Relaxed structures: Hf3ZrO8

In Hf3ZrO8, every O atom was replaced by S or Se. Each began in the structure of Hf3ZrO8, and the atoms and the lattice relaxed within its symmetry.

Hf3ZrS8 (I-42m), unstable to distortion according to a learned potential, relaxed in PBEsol (GPAW):
{"group": "I-42m", "cell": {"a": 6.146, "c": 12.659}, "sites": [["Hf", "2b", 0, 0, 0.5], ["Hf", "4d", 0, 0.5, 0.25], ["S", "8i", 0.2236, 0.2236, 0.8489], ["S", "8i", 0.2395, 0.2395, 0.6023], ["Zr", "2a", 0, 0, 0]]}
